Relaxed structures: CaMn2PAs

In CaMn2PAs at 4 GPa, every Mn atom was replaced by Ti, Cr, Fe or Re. Each began in the structure of CaMn2PAs, and the atoms and the lattice relaxed at 4 GPa within its symmetry.

CaMn2PAs (P3m1), at 4 GPa, spin-polarized, relaxed in PBE (GPAW):
{"group": "P3m1", "cell": {"a": 3.967, "c": 6.727}, "sites": [["As", "1c", "2/3", "1/3", 0.2651], ["Ca", "1b", "1/3", "2/3", 0.9897], ["Mn", "1a", 0, 0, 0.3934], ["Mn", "1c", "2/3", "1/3", 0.6228], ["P", "1a", 0, 0, 0.729]]}

CaTi2PAs (P3m1), at 4 GPa, relaxed in PBE (GPAW):
{"group": "P3m1", "cell": {"a": 3.998, "c": 7.116}, "sites": [["As", "1c", "2/3", "1/3", 0.2494], ["Ca", "1b", "1/3", "2/3", 0.9907], ["P", "1a", 0, 0, 0.7454], ["Ti", "1a", 0, 0, 0.3879], ["Ti", "1c", "2/3", "1/3", 0.6266]]}

CaCr2PAs (P3m1), at 4 GPa, spin-polarized, relaxed in PBE (GPAW):
{"group": "P3m1", "cell": {"a": 3.856, "c": 6.992}, "sites": [["As", "1c", "2/3", "1/3", 0.2593], ["Ca", "1b", "1/3", "2/3", 0.9892], ["Cr", "1a", 0, 0, 0.402], ["Cr", "1c", "2/3", "1/3", 0.6146], ["P", "1a", 0, 0, 0.7348]]}

CaFe2PAs (P3m1), at 4 GPa, spin-polarized, relaxed in PBE (GPAW):
{"group": "P3m1", "cell": {"a": 3.811, "c": 6.658}, "sites": [["As", "1c", "2/3", "1/3", 0.2792], ["Ca", "1b", "1/3", "2/3", 0.988], ["Fe", "1a", 0, 0, 0.3871], ["Fe", "1c", "2/3", "1/3", 0.6322], ["P", "1a", 0, 0, 0.7135]]}

CaRe2PAs (P3m1), at 4 GPa, relaxed in PBE (GPAW):
{"group": "P3m1", "cell": {"a": 3.948, "c": 6.979}, "sites": [["As", "1c", "2/3", "1/3", 0.2462], ["Ca", "1b", "1/3", "2/3", 0.9888], ["P", "1a", 0, 0, 0.7468], ["Re", "1a", 0, 0, 0.4189], ["Re", "1c", "2/3", "1/3", 0.5994]]}
